Computed properties of Cu4In3Sn3 (P3m1)

Cu4In3Sn3 was modelled from Au4In3Sn3 (P3m1) by replacing Au by Cu.

Method
The geometry is from r2SCAN (VASP, 500 eV cutoff) under symmetry constraints. Values from PBEsol (Quantum ESPRESSO) and the machine-learned potential PET-OMat-S follow a separate relaxation.

Computing times, on virtual CPUs of a shared Intel Xeon server
Method | k-points | One run
r2SCAN (VASP) | 8×8×3 | not given
PBEsol (Quantum ESPRESSO) | 8×8×3 | 7.2 min on 8 CPUs
PET-OMat-S | n/a | under 1 s on 1 CPU
One run is the wall time to compute the 10-atom cell from scratch, at fixed geometry with those k-points, plus any analysis of its bands, orbitals and charges, which differs between methods.

In a related crystal, the density of states at E_F still moved on a denser k-mesh. The density of states is a broadened average over interpolated bands, and can be 20% or more from the value at the Fermi level itself.

Structure
data_Cu4In3Sn3
_symmetry_space_group_name_H-M 'P3m1'
_symmetry_Int_Tables_number 156
_cell_length_a 4.298
_cell_length_b 4.298
_cell_length_c 12.592
_cell_angle_alpha 90
_cell_angle_beta 90
_cell_angle_gamma 120
loop_
_atom_site_label
_atom_site_fract_x
_atom_site_fract_y
_atom_site_fract_z
In1 0 0 0.43
In2 0 0 0.787
In3 0.3333 0.6667 0.9256
Sn1 0.3333 0.6667 0.288
Sn2 0.6667 0.3333 0.1007
Sn3 0.6667 0.3333 0.6092
Cu1 0 0 0.0089
Cu2 0 0 0.2068
Cu3 0.3333 0.6667 0.5087
Cu4 0.3333 0.6667 0.7047

Properties
Method | Formation energy (eV/atom) | Volume per atom (Å³) | Bulk modulus (GPa) | Density of states at E_F (states/eV per atom)
r2SCAN | 0.006 | 20.14 | n/a | 0.29
PBEsol | −0.022 | 19.66 | n/a | 0.30
PET-OMat-S | 0.002 | 20.93 | 65 | n/a

It has no band gap in r2SCAN.

Stability
At 0 K, PET-OMat-S finds no imaginary vibration in a supercell of 40 atoms.